Relaxed structures: HfZrVS6

Sheets with different numbers of layers were taken from layered HfZrVS6, stacked as in the bulk. Each sheet stands free in vacuum, and its atoms and in-plane lattice relaxed.

HfZrVS6 (Cm), spin-polarized, relaxed in rVV10:
{"group": "Cm", "cell": {"a": 13.142, "b": 3.594, "c": 8.438, "beta": 105.05}, "sites": [["Hf", "2a", 0.1654, 0.5, 0.3228], ["S", "2a", 0.024, 0, 0.2947], ["S", "2a", 0.1287, 0.5, 0.0153], ["S", "2a", 0.1902, 0.5, 0.6384], ["S", "2a", 0.3078, 0, 0.3582], ["S", "2a", 0.3723, 0, 0.987], ["S", "2a", 0.4779, 0.5, 0.7071], ["V", "2a", 0.4996, 0.5, 0.9996], ["Zr", "2a", 0.3341, 0, 0.6768]]}

A sheet of HfZrVS6 (Cm), 1 layer, spin-polarized, relaxed in r2SCAN+D3(BJ):
9
Lattice="9.3407 -0.0158 0 -0.6849 3.5268 0 0 0 15.9844" pbc="T T F"
S 4.03 0.783 6.503
S 0.517 1.93 6.595
S 6.768 3.144 6.628
Hf 2.595 2.334 7.876
V 0.013 0.002 7.99
Zr 6.07 1.179 8.11
S 1.902 0.369 9.345
S 8.154 1.584 9.388
S 4.574 2.718 9.48

A sheet of HfZrVS6 (Cm), 1 layer, spin-polarized, relaxed in rVV10:
9
Lattice="9.4248 0.0014 0 -0.6846 3.5251 0 0 0 15.9844" pbc="T T F"
S 4.049 0.786 6.493
S 0.531 1.932 6.589
S 6.839 3.157 6.558
Hf 2.616 2.337 7.933
V 8.732 3.525 7.99
Zr 6.114 1.187 8.053
S 1.926 0.374 9.412
S 8.232 1.599 9.391
S 4.663 2.735 9.495

A sheet of HfZrVS6 (Cm), 2 layers, spin-polarized, relaxed in r2SCAN+D3(BJ):
18
Lattice="9.3274 -0.0184 0 -0.6849 3.5268 0 0 0 21.7737" pbc="T T F"
S 3.994 0.776 6.484
S 0.487 1.924 6.625
S 6.759 3.143 6.619
Hf 2.59 2.333 7.863
V 0.03 0.006 8.045
Zr 6.068 1.178 8.073
S 1.901 0.369 9.36
S 8.111 1.575 9.406
S 4.555 2.715 9.45
S 0.68 1.962 12.324
S 4.078 0.792 12.404
S 6.514 3.095 12.365
V 5.955 1.157 13.719
Hf 8.547 3.49 13.702
Zr 2.694 2.353 13.916
S 7.863 1.527 15.14
S 4.811 2.764 15.145
S 1.917 0.372 15.292

A sheet of HfZrVS6 (Cm), 2 layers, spin-polarized, relaxed in rVV10:
18
Lattice="9.4233 -0.0004 0 -0.6852 3.5279 0 0 0 21.7737" pbc="T T F"
S 4.02 0.781 6.468
S 0.5 1.928 6.623
S 6.843 3.159 6.557
Hf 2.627 2.341 7.907
Zr 6.134 1.191 8.013
V 0.031 0.006 8.066
S 1.93 0.375 9.423
S 8.194 1.591 9.424
S 4.645 2.733 9.46
S 4.116 0.799 12.335
S 0.671 1.961 12.315
S 6.592 3.111 12.349
V 5.983 1.162 13.702
Hf 8.628 3.506 13.761
Zr 2.707 2.356 13.87
S 4.865 2.775 15.146
S 7.951 1.544 15.204
S 1.975 0.384 15.312
